Relaxed structures: W6As11Br

A second Br atom was put on As sites at different distances from the first, in Br-doped WAs2. All runs used one cell of 18 atoms, in which the atoms and the lattice relaxed.

W6As11Br (Cm), relaxed in r2SCAN:
{"group": "Cm", "cell": {"a": 9.317, "b": 10.23, "c": 7.714, "beta": 120.21}, "sites": [["As", "2a", 0.0927, 0.5, 0.8942], ["As", "2a", 0.3173, 0.5, 0.4484], ["As", "2a", 0.4106, 0, 0.0997], ["As", "4b", 0.1048, 0.1691, 0.8955], ["As", "4b", 0.1436, 0.3299, 0.5317], ["As", "4b", 0.3539, 0.162, 0.462], ["As", "4b", 0.4053, 0.3381, 0.1053], ["Br", "2a", 0.1494, 0, 0.5864], ["W", "2a", 0.1606, 0, 0.1668], ["W", "2a", 0.3406, 0.5, 0.807], ["W", "4b", 0.1485, 0.3203, 0.1964], ["W", "4b", 0.3582, 0.1779, 0.8078]]}

W6As11Br (Cm), relaxed in PBEsol:
{"group": "Cm", "cell": {"a": 9.263, "b": 10.037, "c": 7.667, "beta": 119.72}, "sites": [["As", "2a", 0.0937, 0.5, 0.8911], ["As", "2a", 0.3221, 0.5, 0.4477], ["As", "2a", 0.4106, 0, 0.1055], ["As", "4b", 0.1038, 0.1674, 0.8922], ["As", "4b", 0.1448, 0.33, 0.5318], ["As", "4b", 0.3541, 0.1619, 0.4633], ["As", "4b", 0.4034, 0.3385, 0.1077], ["Br", "2a", 0.149, 0, 0.5811], ["W", "2a", 0.1592, 0, 0.1722], ["W", "2a", 0.3429, 0.5, 0.8056], ["W", "4b", 0.1477, 0.32, 0.1953], ["W", "4b", 0.3575, 0.1766, 0.8081]]}

W3As5Br (C2/m), close pair, relaxed in r2SCAN:
{"group": "C2/m", "cell": {"a": 9.492, "b": 10.174, "c": 7.781, "beta": 120.33}, "sites": [["As", "4i", 0.0897, 0.5, 0.8981], ["As", "8j", 0.1034, 0.1655, 0.8979], ["As", "8j", 0.1434, 0.334, 0.5375], ["Br", "4i", 0.17, 0, 0.5995], ["W", "4i", 0.1666, 0, 0.1755], ["W", "8j", 0.141, 0.3168, 0.1912]]}

W3As5Br (C2/m), close pair, relaxed in PBEsol:
{"group": "C2/m", "cell": {"a": 9.415, "b": 10.014, "c": 7.725, "beta": 119.93}, "sites": [["As", "4i", 0.09, 0.5, 0.8952], ["As", "8j", 0.1034, 0.1644, 0.8945], ["As", "8j", 0.144, 0.3346, 0.5362], ["Br", "4i", 0.1685, 0, 0.5979], ["W", "4i", 0.1646, 0, 0.1772], ["W", "8j", 0.1416, 0.3167, 0.1909]]}

W3As5Br (Cm), far pair, relaxed in r2SCAN:
{"group": "Cm", "cell": {"a": 10.015, "b": 9.977, "c": 7.949, "beta": 123.21}, "sites": [["As", "2a", 0.1964, 0, 0.4681], ["As", "2a", 0.2721, 0.5, 0.1365], ["As", "2a", 0.3958, 0.5, 0.8817], ["As", "2a", 0.4778, 0, 0.5499], ["As", "4b", 0.0171, 0.1757, 0.54], ["As", "4b", 0.2145, 0.1577, 0.0928], ["As", "4b", 0.4307, 0.1555, 0.9143], ["Br", "4b", 0.1963, 0.344, 0.4155], ["W", "2a", 0.1866, 0, 0.7926], ["W", "2a", 0.4434, 0, 0.1968], ["W", "4b", 0.1626, 0.3347, 0.8394], ["W", "4b", 0.4927, 0.3344, 0.1852]]}

W3As5Br (Cm), far pair, relaxed in PBEsol:
{"group": "Cm", "cell": {"a": 9.604, "b": 9.923, "c": 7.9, "beta": 122.13}, "sites": [["As", "2a", 0.1829, 0, 0.4539], ["As", "2a", 0.2572, 0.5, 0.1125], ["As", "2a", 0.4217, 0.5, 0.8801], ["As", "2a", 0.4711, 0, 0.5277], ["As", "4b", 0.155, 0.3249, 0.4618], ["As", "4b", 0.2449, 0.1659, 0.0999], ["As", "4b", 0.4458, 0.1601, 0.8992], ["Br", "4b", 0.4672, 0.3405, 0.5763], ["W", "2a", 0.2115, 0, 0.8048], ["W", "2a", 0.4831, 0, 0.2001], ["W", "4b", 0.1771, 0.3347, 0.8098], ["W", "4b", 0.4962, 0.3333, 0.1635]]}
